Relaxed structures: BaMgAuSi2

In BaMgAuSi2, a fraction x of the Si atoms was replaced by Ge. Every composition used one cell of 10 atoms with 4 of these sites, and the atoms and the lattice relaxed.

BaMgAuSi2 (F222), relaxed in r2SCAN (VASP):
{"group": "F222", "cell": {"a": 6.358, "b": 6.361, "c": 10.851}, "sites": [["Au", "4d", 0.25, 0.25, 0.75], ["Ba", "4a", 0, 0, 0], ["Mg", "4c", 0.25, 0.25, 0.25], ["Si", "8g", 0, 0, 0.388]]}

BaMgAuSi2 (started in F222), relaxed in PBEsol (GPAW) (doubtful: it relaxed to a cell whose proportions differ from the given one's by over 8%):
{"group": "I-4m2", "cell": {"a": 4.45, "c": 10.829}, "sites": [["Au", "2c", 0, 0.5, 0.25], ["Ba", "2a", 0, 0, 0], ["Mg", "2d", 0, 0.5, 0.75], ["Si", "4e", 0, 0, 0.388]]}

Ba2Mg2Au2Si3Ge (C2), relaxed in PBEsol (GPAW) (doubtful: it relaxed to a cell whose proportions differ from the given one's by over 8%):
{"group": "C2", "cell": {"a": 6.314, "b": 10.907, "c": 6.32, "beta": 90.74}, "sites": [["Au", "4c", 0.2381, 0.7467, 0.2615], ["Ba", "2a", 0, 0.0004, 0], ["Ba", "2b", 0, 0.4979, 0.5], ["Ge", "2a", 0, 0.3881, 0], ["Mg", "4c", 0.2495, 0.75, 0.7468], ["Si", "2a", 0, 0.6171, 0], ["Si", "2b", 0, 0.1128, 0.5], ["Si", "2b", 0, 0.8902, 0.5]]}

BaMgAuSiGe (C2221), relaxed in PBEsol (GPAW) (doubtful: it relaxed to a cell whose proportions differ from the given one's by over 8%):
{"group": "C222_1", "cell": {"a": 6.34, "b": 11.0, "c": 6.332}, "sites": [["Au", "4a", 0.2273, 0.5, 0.5], ["Ba", "4b", 0, 0.2479, 0.75], ["Ge", "4b", 0, 0.1373, 0.25], ["Mg", "4a", 0.2491, 0.5, 0], ["Si", "4b", 0, 0.3646, 0.25]]}

Ba2Mg2Au2SiGe3 (C2), relaxed in PBEsol (GPAW) (doubtful: it relaxed to a cell whose proportions differ from the given one's by over 8%):
{"group": "C2", "cell": {"a": 6.347, "b": 11.094, "c": 6.353, "beta": 90.5}, "sites": [["Au", "4c", 0.2383, 0.7463, 0.239], ["Ba", "2a", 0, 0.0005, 0], ["Ba", "2b", 0, 0.4985, 0.5], ["Ge", "2a", 0, 0.3894, 0], ["Ge", "2b", 0, 0.118, 0.5], ["Ge", "2b", 0, 0.8857, 0.5], ["Mg", "4c", 0.2489, 0.7503, 0.7538], ["Si", "2a", 0, 0.6148, 0]]}

BaMgAuGe2 (F222), relaxed in r2SCAN (VASP):
{"group": "F222", "cell": {"a": 6.416, "b": 6.42, "c": 11.227}, "sites": [["Au", "4d", 0.25, 0.25, 0.75], ["Ba", "4a", 0, 0, 0], ["Ge", "8g", 0, 0, 0.3845], ["Mg", "4c", 0.25, 0.25, 0.25]]}

BaMgAuGe2 (F222), relaxed in PBEsol (GPAW) (doubtful: it relaxed to a cell whose proportions differ from the given one's by over 8%):
{"group": "F222", "cell": {"a": 6.362, "b": 6.363, "c": 11.193}, "sites": [["Au", "4c", 0.25, 0.25, 0.25], ["Ba", "4a", 0, 0, 0], ["Ge", "8g", 0, 0, 0.3849], ["Mg", "4d", 0.25, 0.25, 0.75]]}
